Relaxed structures: Sn2Ge3Si3

The amount of Al in Sn2Ge3Si3 was varied, by putting it in place of one Si atom (site 3 of 3) in cells of 32 and 16 atoms. In each cell the atoms and the lattice relaxed.

Sn2Ge3Si3 (P3m1), relaxed in r2SCAN (VASP):
{"group": "P3m1", "cell": {"a": 4.107, "c": 13.46}, "sites": [["Ge", "1a", 0, 0, 0.6453], ["Ge", "1b", "1/3", "2/3", 0.4123], ["Ge", "1c", "2/3", "1/3", 0.3534], ["Si", "1b", "1/3", "2/3", 0.0862], ["Si", "1b", "1/3", "2/3", 0.5907], ["Si", "1b", "1/3", "2/3", 0.9129], ["Sn", "1a", 0, 0, 0.8433], ["Sn", "1c", "2/3", "1/3", 0.1558]]}

Sn2Ge3Si3 (P3m1), relaxed in PBE (VASP):
{"group": "P3m1", "cell": {"a": 4.152, "c": 13.596}, "sites": [["Ge", "1a", 0, 0, 0.6453], ["Ge", "1b", "1/3", "2/3", 0.4126], ["Ge", "1c", "2/3", "1/3", 0.3533], ["Si", "1b", "1/3", "2/3", 0.0858], ["Si", "1b", "1/3", "2/3", 0.5909], ["Si", "1b", "1/3", "2/3", 0.9132], ["Sn", "1a", 0, 0, 0.8438], ["Sn", "1c", "2/3", "1/3", 0.1552]]}

Al substituting for Si (site 3 of 3) in Sn2Ge3Si3 (P3m1), 8.33% Al, relaxed in r2SCAN (VASP):
{"group": "P3m1", "cell": {"a": 8.2, "c": 13.573}, "sites": [["Al", "1a", 0, 0, 0.0804], ["Ge", "1a", 0, 0, 0.4131], ["Ge", "1b", "1/3", "2/3", 0.6455], ["Ge", "1c", "2/3", "1/3", 0.3532], ["Ge", "3d", 0.1677, 0.3354, 0.3544], ["Ge", "3d", 0.3351, 0.1675, 0.6447], ["Ge", "3d", 0.5001, 0.0002, 0.4135], ["Si", "1a", 0, 0, 0.5908], ["Si", "1a", 0, 0, 0.9052], ["Si", "3d", 0.0001, 0.5, 0.9145], ["Si", "3d", 0.0025, 0.5013, 0.0866], ["Si", "3d", 0.5002, 0.0004, 0.5901], ["Sn", "1b", "1/3", "2/3", 0.8429], ["Sn", "1c", "2/3", "1/3", 0.1561], ["Sn", "3d", 0.1666, 0.3332, 0.1597], ["Sn", "3d", 0.3356, 0.1678, 0.8408]]}

Al substituting for Si (site 3 of 3) in Sn2Ge3Si3 (P3m1), 8.33% Al, relaxed in PBE (VASP):
{"group": "P3m1", "cell": {"a": 8.29, "c": 13.705}, "sites": [["Al", "1a", 0, 0, 0.08], ["Ge", "1a", 0, 0, 0.4131], ["Ge", "1b", "1/3", "2/3", 0.6455], ["Ge", "1c", "2/3", "1/3", 0.3529], ["Ge", "3d", 0.1677, 0.3354, 0.3543], ["Ge", "3d", 0.335, 0.1675, 0.6447], ["Ge", "3d", 0.5001, 0.0003, 0.4137], ["Si", "1a", 0, 0, 0.5909], ["Si", "1a", 0, 0, 0.9054], ["Si", "3d", 0.0002, 0.5001, 0.9148], ["Si", "3d", 0.0027, 0.5013, 0.0863], ["Si", "3d", 0.5002, 0.0004, 0.5903], ["Sn", "1b", "1/3", "2/3", 0.8435], ["Sn", "1c", "2/3", "1/3", 0.1552], ["Sn", "3d", 0.1666, 0.3332, 0.159], ["Sn", "3d", 0.3357, 0.1679, 0.8415]]}

Al substituting for Si (site 3 of 3) in Sn2Ge3Si3 (P3m1), 16.7% Al, relaxed in r2SCAN (VASP):
16
Lattice="4.0862 0 0 -2.0431 3.5388 0 0 0 27.4259" pbc="T T T"
Al 0 2.359 1.09
Sn 2.043 1.18 2.348
Ge 2.043 1.18 4.978
Ge 0 2.359 5.791
Si 0 2.359 8.192
Ge 0 0 8.936
Sn 0 0 11.598
Si 0 2.359 12.561
Si 0 2.359 14.886
Sn 2.043 1.18 15.851
Ge 2.043 1.18 18.505
Ge 0 2.359 19.307
Si 0 2.359 21.706
Ge 0 0 22.45
Sn 0 0 25.118
Si 0 2.359 26.091

Al substituting for Si (site 3 of 3) in Sn2Ge3Si3 (P3m1), 16.7% Al, relaxed in PBE (VASP):
16
Lattice="4.1316 0 0 -2.0658 3.578 0 0 0 27.6996" pbc="T T T"
Al 0 2.385 1.092
Sn 2.066 1.193 2.363
Ge 2.066 1.193 5.028
Ge 0 2.385 5.853
Si 0 2.385 8.278
Ge 0 0 9.024
Sn 0 0 11.721
Si 0 2.385 12.689
Si 0 2.385 15.029
Sn 2.066 1.193 16
Ge 2.066 1.193 18.689
Ge 0 2.385 19.502
Si 0 2.385 21.925
Ge 0 0 22.675
Sn 0 0 25.377
Si 0 2.385 26.351
